Relaxed structures: TiWN

Films of TiWN with (11-20) faces were cut to different thicknesses. Each has the bulk's composition, and bare surfaces. The in-plane lattice was held at the bulk's, and all atoms relaxed.

TiWN (P3m1), relaxed in PBE (Quantum ESPRESSO):
{"group": "P3m1", "cell": {"a": 3.005, "c": 4.703}, "sites": [["N", "1a", 0, 0, 0.993], ["Ti", "1c", "2/3", "1/3", 0.7509], ["W", "1b", "1/3", "2/3", 0.2561]]}

The (11-20) surface of TiWN (P3m1), 4.5 Å film, relaxed in PBE (Quantum ESPRESSO):
9
Lattice="4.7033 0 0 0 5.204 0 0 0 16.0063" pbc="T T F"
N 0.006 2.64 6.522
Ti 1.144 4.191 6.54
W 3.513 1.014 6.798
Ti 1.199 1.722 8.003
W 3.431 3.524 8.003
N 0.154 5.083 8.003
W 3.513 1.014 9.208
N 0.006 2.64 9.485
Ti 1.144 4.191 9.466

The (11-20) surface of TiWN (P3m1), 6.0 Å film, relaxed in PBE (Quantum ESPRESSO):
12
Lattice="4.7033 0 0 0 5.204 0 0 0 17.5094" pbc="T T F"
N 4.679 2.612 6.552
Ti 1.201 4.169 6.554
W 3.444 1.03 6.82
N 0.119 5.144 7.92
Ti 1.199 1.673 7.956
W 3.467 3.585 7.965
W 3.467 0.983 9.544
N 0.119 2.542 9.59
Ti 1.199 4.275 9.553
W 3.444 3.632 10.689
N 4.679 0.01 10.958
Ti 1.201 1.567 10.956

The (11-20) surface of TiWN (P3m1), 7.5 Å film, relaxed in PBE (Quantum ESPRESSO):
15
Lattice="4.7033 0 0 0 5.204 0 0 0 19.0125" pbc="T T F"
N 4.69 2.588 6.49
Ti 1.125 4.195 6.548
W 3.468 1.011 6.79
Ti 1.217 1.721 7.953
W 3.476 3.514 7.989
N 0.084 5.17 7.98
W 3.555 0.888 9.506
N 0.058 2.624 9.506
Ti 1.191 4.323 9.506
W 3.476 3.514 11.023
N 0.084 5.17 11.033
Ti 1.217 1.721 11.059
W 3.468 1.011 12.222
N 4.69 2.588 12.523
Ti 1.125 4.195 12.464
